Crystal record: Lu2PdCu (Pmc21)

Lu2PdCu was built from La2AuCu (Pmc21) by replacing La by Lu, then replacing Au by Pd.

How was it computed?
We optimised the atoms and lattice with plane-wave r2SCAN in our DFT code, keeping the symmetry. For comparison we relaxed it with the hybrid HSE06 (our DFT code), PBEsol (our DFT code) and the machine-learned potential PET-OMat-S.

Computing times, on virtual CPUs of a shared AMD EPYC server
Method | k-points | One run
r2SCAN (our DFT code) | 9×7×6 | 3 min on 1 CPU
PBEsol (our DFT code) | 9×7×6 | 93 s on 1 CPU
rMS-RPBEl (VASP) | 9×7×6 | not given
HSE06 (our DFT code) | 7×6×5 | 80 s on 8 CPUs
PET-OMat-S | n/a | under 1 s on 1 CPU
One run is the wall time to compute the 8-atom cell from scratch, at fixed geometry with those k-points, plus any analysis of its bands, orbitals and charges, which differs between methods.

HSE06 tends to make a metal's bands too wide and its moments too large, so a GGA is often nearer to measurement. The density of states is a broadened average over interpolated bands, and can be 20% or more from the value at the Fermi level itself.

Where are the atoms?
data_Lu2PdCu
_symmetry_space_group_name_H-M 'Pmc21'
_symmetry_Int_Tables_number 26
_cell_length_a 4.438
_cell_length_b 5.354
_cell_length_c 6.845
_cell_angle_alpha 90
_cell_angle_beta 90
_cell_angle_gamma 90
loop_
_atom_site_label
_atom_site_fract_x
_atom_site_fract_y
_atom_site_fract_z
Cu1 0 0.6072 0.1432
Lu1 0 0.1069 0.9958
Lu2 0.5 0.3916 0.3637
Pd1 0.5 0.1083 0.7156

What does the calculation predict?
Property | r2SCAN | HSE06 | PBEsol | PET-OMat-S
Formation energy (eV/atom) | −0.630 | −0.679 | −0.591 | −0.649
Volume per atom (Å³) | 20.34 | 21.02 | 19.83 | 20.59
Bulk modulus (GPa) | 91 | n/a | 94 | 85
Density of states within 0.4 eV of E_F (states/eV per atom) | 0.58 | 0.51 | 0.61 | n/a
Shear modulus (GPa) | 31 | n/a | 33 | 31
Debye temperature from elasticity (K) | 210 | n/a | 216 | 209

It has no band gap in r2SCAN. It has none in HSE06 either.

What is known of its stability?
At 0 K, PBEsol finds no imaginary vibration at the zone centre.